Relaxed structures: Ga4AlBN6

In Ga4AlBN6, every B atom was replaced by P, As or In. Each began in the structure of Ga4AlBN6, and the atoms and the lattice relaxed within its symmetry.

Ga4AlBN6 (R3), relaxed in PBEsol (VASP):
{"group": "R3", "cell": {"a": 5.312, "c": 14.947}, "sites": [["Al", "3a", 0, 0, 0.8278], ["B", "3a", 0, 0, 0.1665], ["Ga", "3a", 0, 0, 0.5041], ["Ga", "9b", 0.0017, 0.655, 0.6662], ["N", "3a", 0, 0, 0.277], ["N", "3a", 0, 0, 0.633], ["N", "3a", 0, 0, 0.9509], ["N", "9b", 0, 0.7089, 0.1306]]}

Ga4AlBN6 (R3), relaxed in r2SCAN+rVV10 (VASP):
{"group": "R3", "cell": {"a": 5.31, "c": 14.957}, "sites": [["Al", "3a", 0, 0, 0.1715], ["B", "3a", 0, 0, 0.8335], ["Ga", "3a", 0, 0, 0.4963], ["Ga", "9b", 0.0128, 0.6776, 0.6671], ["N", "3a", 0, 0, 0.049], ["N", "3a", 0, 0, 0.3677], ["N", "3a", 0, 0, 0.7227], ["N", "9b", 0.0019, 0.7084, 0.8694]]}

Ga4AlPN6 (R3), relaxed in PBEsol (VASP):
{"group": "R3", "cell": {"a": 5.576, "c": 14.975}, "sites": [["Al", "3a", 0, 0, 0.1622], ["Ga", "3a", 0, 0, 0.5132], ["Ga", "9b", 0.0015, 0.6604, 0.6645], ["N", "3a", 0, 0, 0.0402], ["N", "3a", 0, 0, 0.376], ["N", "3a", 0, 0, 0.719], ["N", "9b", 0.0197, 0.5621, 0.5372], ["P", "3a", 0, 0, 0.8344]]}

Ga4AlPN6 (R3), relaxed in r2SCAN+rVV10 (VASP):
{"group": "R3", "cell": {"a": 5.564, "c": 14.949}, "sites": [["Al", "3a", 0, 0, 0.1619], ["Ga", "3a", 0, 0, 0.5129], ["Ga", "9b", 0.0016, 0.6617, 0.6644], ["N", "3a", 0, 0, 0.0403], ["N", "3a", 0, 0, 0.3767], ["N", "3a", 0, 0, 0.7198], ["N", "9b", 0.0198, 0.56, 0.5369], ["P", "3a", 0, 0, 0.8345]]}

Ga4AlAsN6 (R3), unstable to distortion according to a learned potential, relaxed in PBEsol (VASP):
{"group": "R3", "cell": {"a": 5.659, "c": 15.275}, "sites": [["Al", "3a", 0, 0, 0.8355], ["As", "3a", 0, 0, 0.1584], ["Ga", "3a", 0, 0, 0.4999], ["Ga", "9b", 0.0066, 0.6689, 0.3334], ["N", "3a", 0, 0, 0.289], ["N", "3a", 0, 0, 0.626], ["N", "3a", 0, 0, 0.9618], ["N", "9b", 0.0461, 0.7061, 0.4597]]}

Ga4AlAsN6 (R3), unstable to distortion according to a learned potential, relaxed in r2SCAN+rVV10 (VASP):
{"group": "R3", "cell": {"a": 5.662, "c": 15.244}, "sites": [["Al", "3a", 0, 0, 0.1647], ["As", "3a", 0, 0, 0.8407], ["Ga", "3a", 0, 0, 0.5003], ["Ga", "9b", 0.0012, 0.673, 0.3331], ["N", "3a", 0, 0, 0.0387], ["N", "3a", 0, 0, 0.374], ["N", "3a", 0, 0, 0.7119], ["N", "9b", 0.0074, 0.6255, 0.8735]]}

Ga4AlInN6 (R3), relaxed in r2SCAN (VASP):
{"group": "R3", "cell": {"a": 5.603, "c": 15.722}, "sites": [["Al", "3a", 0, 0, 0.1655], ["Ga", "3a", 0, 0, 0.503], ["Ga", "9b", 0.0014, 0.6731, 0.3333], ["In", "3a", 0, 0, 0.8351], ["N", "3a", 0, 0, 0.0416], ["N", "3a", 0, 0, 0.3778], ["N", "3a", 0, 0, 0.6999], ["N", "9b", 0.0111, 0.6432, 0.8757]]}

Ga4AlInN6 (R3), relaxed in r2SCAN+rVV10 (VASP):
{"group": "R3", "cell": {"a": 5.592, "c": 15.689}, "sites": [["Al", "3a", 0, 0, 0.1655], ["Ga", "3a", 0, 0, 0.5029], ["Ga", "9b", 0.0013, 0.673, 0.3333], ["In", "3a", 0, 0, 0.8351], ["N", "3a", 0, 0, 0.0416], ["N", "3a", 0, 0, 0.3778], ["N", "3a", 0, 0, 0.6999], ["N", "9b", 0.011, 0.6431, 0.8758]]}

Ga4AlPN6 (R3), held on the lattice of Ga4AlBN6, relaxed in r2SCAN (VASP):
{"group": "R3", "cell": {"a": 5.32, "c": 14.985}, "sites": [["Al", "3a", 0, 0, 0.8436], ["Ga", "3a", 0, 0, 0.4836], ["Ga", "9b", 0.0009, 0.6623, 0.0035], ["N", "3a", 0, 0, 0.2759], ["N", "3a", 0, 0, 0.6184], ["N", "3a", 0, 0, 0.9628], ["N", "9b", 0.1091, 0.7609, 0.7967], ["P", "3a", 0, 0, 0.1652]]}

Ga4AlPN6 (R3), held on the lattice of Ga4AlBN6, relaxed in PBEsol (VASP):
{"group": "R3", "cell": {"a": 5.312, "c": 14.947}, "sites": [["Al", "3a", 0, 0, 0.156], ["Ga", "3a", 0, 0, 0.5165], ["Ga", "9b", 0.0002, 0.6617, 0.9967], ["N", "3a", 0, 0, 0.0365], ["N", "3a", 0, 0, 0.3817], ["N", "3a", 0, 0, 0.7233], ["N", "9b", 0.0139, 0.5739, 0.5371], ["P", "3a", 0, 0, 0.8348]]}

Ga4AlPN6 (R3), held on the lattice of Ga4AlBN6, relaxed in r2SCAN+rVV10 (VASP):
{"group": "R3", "cell": {"a": 5.31, "c": 14.957}, "sites": [["Al", "3a", 0, 0, 0.1561], ["Ga", "3a", 0, 0, 0.5166], ["Ga", "9b", 0.0059, 0.6716, 0.3298], ["N", "3a", 0, 0, 0.0369], ["N", "3a", 0, 0, 0.382], ["N", "3a", 0, 0, 0.7242], ["N", "9b", 0.0144, 0.5727, 0.5367], ["P", "3a", 0, 0, 0.8348]]}
